Relaxed structures: W4GeSi7

One point defect at a time was put into W4GeSi7: Si vacancy (site 4 of 5); W vacancy (next to 3 Ge and 7 Si); H interstitial. The perfect cell has 36 atoms. Its lattice was held, and the atoms relaxed.

W4GeSi7 (Amm2), relaxed in PBEsol:
{"group": "Amm2", "cell": {"a": 9.098, "b": 4.548, "c": 7.86}, "sites": [["Ge", "2a", 0, 0, 0.6674], ["Si", "2a", 0, 0, 0.3358], ["Si", "2b", 0.5, 0, 0.3339], ["Si", "2b", 0.5, 0, 0.6643], ["Si", "4c", 0.2499, 0, 0.1648], ["Si", "4c", 0.2534, 0, 0.8359], ["W", "2a", 0, 0, 0.001], ["W", "2b", 0.5, 0, 0.9998], ["W", "4c", 0.2521, 0, 0.4983]]}

A neutral Si vacancy (site 4 of 5) in W4GeSi7 (Amm2), 36-atom cell, relaxed in r2SCAN:
{"group": "Amm2", "cell": {"a": 9.128, "b": 13.685, "c": 7.849}, "sites": [["Ge", "2a", 0, 0, 0.671], ["Ge", "4d", 0, 0.1667, 0.168], ["Si", "2a", 0, 0, 0.3358], ["Si", "2b", 0.5, 0, 0.3509], ["Si", "4c", 0.2497, 0, 0.165], ["Si", "4c", 0.2717, 0, 0.8292], ["Si", "4d", 0, 0.1659, 0.835], ["Si", "4e", 0.5, 0.1591, 0.8299], ["Si", "4e", 0.5, 0.1664, 0.1671], ["Si", "8f", 0.2543, 0.1669, 0.335], ["Si", "8f", 0.255, 0.1632, 0.6642], ["W", "2a", 0, 0, 0.0007], ["W", "2b", 0.5, 0, 0.0136], ["W", "4c", 0.2454, 0, 0.4952], ["W", "4d", 0, 0.1673, 0.5011], ["W", "4e", 0.5, 0.1721, 0.496], ["W", "8f", 0.2503, 0.1673, 0.9984]]}

A neutral Si vacancy (site 4 of 5) in W4GeSi7 (Amm2), 36-atom cell, relaxed in PBEsol:
{"group": "Amm2", "cell": {"a": 9.098, "b": 13.643, "c": 7.86}, "sites": [["Ge", "2a", 0, 0, 0.6714], ["Ge", "4d", 0, 0.1666, 0.1682], ["Si", "2a", 0, 0, 0.3358], ["Si", "2b", 0.5, 0, 0.3517], ["Si", "4c", 0.2497, 0, 0.1653], ["Si", "4c", 0.2724, 0, 0.8281], ["Si", "4d", 0, 0.1659, 0.8349], ["Si", "4e", 0.5, 0.1584, 0.8291], ["Si", "4e", 0.5, 0.1665, 0.1675], ["Si", "8f", 0.2543, 0.1669, 0.3347], ["Si", "8f", 0.2544, 0.1637, 0.6644], ["W", "2a", 0, 0, 0.0008], ["W", "2b", 0.5, 0, 0.0138], ["W", "4c", 0.2456, 0, 0.4955], ["W", "4d", 0, 0.1673, 0.5012], ["W", "4e", 0.5, 0.172, 0.4963], ["W", "8f", 0.2503, 0.1672, 0.9984]]}

A neutral W vacancy (next to 3 Ge and 7 Si) in W4GeSi7 (Amm2), 36-atom cell, relaxed in r2SCAN:
{"group": "Amm2", "cell": {"a": 9.128, "b": 13.685, "c": 7.849}, "sites": [["Ge", "2a", 0, 0, 0.6784], ["Ge", "4d", 0, 0.1558, 0.1573], ["Si", "2a", 0, 0, 0.3452], ["Si", "2b", 0.5, 0, 0.3336], ["Si", "2b", 0.5, 0, 0.6652], ["Si", "4c", 0.2457, 0, 0.1601], ["Si", "4c", 0.2509, 0, 0.8404], ["Si", "4d", 0, 0.1727, 0.8342], ["Si", "4e", 0.5, 0.1655, 0.8329], ["Si", "4e", 0.5, 0.1656, 0.1652], ["Si", "8f", 0.2488, 0.1666, 0.6658], ["Si", "8f", 0.2529, 0.167, 0.335], ["W", "2b", 0.5, 0, 0.9998], ["W", "4c", 0.2522, 0, 0.4986], ["W", "4d", 0, 0.165, 0.5009], ["W", "4e", 0.5, 0.1684, 0.4998], ["W", "8f", 0.2518, 0.1665, 0.9986]]}

A neutral W vacancy (next to 3 Ge and 7 Si) in W4GeSi7 (Amm2), 36-atom cell, relaxed in PBEsol:
{"group": "Amm2", "cell": {"a": 9.098, "b": 13.643, "c": 7.86}, "sites": [["Ge", "2a", 0, 0, 0.6789], ["Ge", "4d", 0, 0.1558, 0.1575], ["Si", "2a", 0, 0, 0.3452], ["Si", "2b", 0.5, 0, 0.3331], ["Si", "2b", 0.5, 0, 0.6655], ["Si", "4c", 0.2448, 0, 0.1604], ["Si", "4c", 0.2499, 0, 0.8403], ["Si", "4d", 0, 0.1722, 0.834], ["Si", "4e", 0.5, 0.1654, 0.8326], ["Si", "4e", 0.5, 0.1656, 0.1655], ["Si", "8f", 0.249, 0.1666, 0.666], ["Si", "8f", 0.2526, 0.167, 0.3347], ["W", "2b", 0.5, 0, 0.9998], ["W", "4c", 0.2522, 0, 0.4986], ["W", "4d", 0, 0.1651, 0.5009], ["W", "4e", 0.5, 0.1684, 0.4998], ["W", "8f", 0.2518, 0.1666, 0.9986]]}

A neutral H interstitial in W4GeSi7 (Amm2), 36-atom cell, relaxed in r2SCAN:
37
Lattice="0 0 7.8492 0 -6.8426 3.9246 9.1277 0 0" pbc="T T T"
Si 6.828 -0.015 1.251
Si 2.322 -2.286 2.61
Si 6.811 -2.283 2.611
Si 0.11 -0.092 2.571
Si 4.56 -0.002 2.597
W 2.301 -4.561 3.883
W 6.824 -4.558 3.893
W 4.565 -2.277 3.897
W 9.126 -2.276 3.905
W 6.815 -0.003 3.89
Si 2.307 -6.841 5.177
Ge 0.015 -4.552 5.201
Si 4.538 -4.564 5.173
Si 2.283 -2.279 5.189
Si 6.85 -2.26 5.182
Ge 0.008 -0.005 5.223
Si 2.317 -4.559 6.536
Si 6.713 -4.468 6.492
Si 0.002 -2.277 6.533
Si 4.555 -2.276 6.52
Si 2.313 -0.001 6.536
H 7.983 -5.704 6.94
W 2.305 -6.84 7.809
W 0.009 -4.559 7.836
W 4.562 -4.564 7.824
W 2.301 -2.284 7.808
W 6.826 -2.284 7.808
W 0.001 -0.003 7.84
W 4.564 -0.001 7.82
Si 4.563 -6.841 9.115
Si 2.284 -4.563 9.118
Si 6.833 -4.552 9.131
Si 4.562 -2.282 9.11
Ge 9.122 -2.302 9.127
Si 4.563 -4.56 10.447
Si 6.815 -6.839 10.465
Si 9.127 -4.565 10.465

A neutral H interstitial in W4GeSi7 (Amm2), 36-atom cell, relaxed in PBEsol:
37
Lattice="0 0 7.8598 0 -6.8217 3.9299 9.0982 0 0" pbc="T T T"
Si 6.809 -0.012 1.259
Si 2.313 -2.279 2.611
Si 6.791 -2.275 2.612
Si 0.112 -0.095 2.571
Si 4.547 -0.001 2.598
W 2.293 -4.547 3.888
W 6.801 -4.543 3.898
W 4.55 -2.27 3.903
W 9.097 -2.27 3.911
W 6.792 -0.003 3.896
Si 2.301 -6.82 5.186
Si 4.522 -4.55 5.182
Ge 0.013 -4.54 5.213
Si 2.274 -2.272 5.199
Si 6.829 -2.251 5.192
Ge 0.007 -0.005 5.231
Si 2.307 -4.546 6.542
Si 6.69 -4.451 6.496
Si 0.002 -2.271 6.539
Si 4.54 -2.268 6.526
Si 2.304 -0.002 6.542
H 7.956 -5.685 6.941
W 2.298 -6.819 7.82
W 0.01 -4.545 7.847
W 4.546 -4.549 7.835
W 2.293 -2.277 7.818
W 6.804 -2.276 7.819
W 4.55 -0.001 7.832
W 0.001 -0.004 7.851
Si 4.549 -6.819 9.131
Si 2.275 -4.55 9.134
Si 6.812 -4.539 9.144
Si 4.548 -2.275 9.125
Ge 9.092 -2.297 9.142
Si 6.795 -6.817 10.477
Si 9.097 -4.552 10.478
Si 4.548 -4.546 10.458
